Relaxed structures: ScPb2TaO6

The crystal structure of ScPb2TaO6 was changed from P4/mmm to Fm-3m or Pmmm. The composition was held, and the atoms and the lattice relaxed within each structure's symmetry.

ScPb2TaO6 (P4/mmm), started as P4/mmm, unstable to distortion according to a learned potential, relaxed in WC (SIESTA):
{"group": "P4/mmm", "cell": {"a": 4.035, "c": 8.15}, "sites": [["O", "2e", 0, 0.5, 0.5], ["O", "2f", 0, 0.5, 0], ["O", "2h", 0.5, 0.5, 0.2599], ["Pb", "2g", 0, 0, 0.2211], ["Sc", "1c", 0.5, 0.5, 0], ["Ta", "1d", 0.5, 0.5, 0.5]]}

ScPb2TaO6 (Fm-3m), unstable to distortion according to a learned potential, relaxed in r2SCAN (VASP):
{"group": "Fm-3m", "cell": {"a": 8.146}, "sites": [["O", "24e", 0, 0, 0.2563], ["Pb", "8c", 0.25, 0.25, 0.25], ["Sc", "4a", 0, 0, 0], ["Ta", "4b", 0, 0, 0.5]]}

ScPb2TaO6 (Fm-3m), unstable to distortion according to a learned potential, relaxed in WC (SIESTA):
{"group": "Fm-3m", "cell": {"a": 8.098}, "sites": [["O", "24e", 0, 0, 0.2556], ["Pb", "8c", 0.25, 0.25, 0.25], ["Sc", "4a", 0, 0, 0], ["Ta", "4b", 0, 0, 0.5]]}
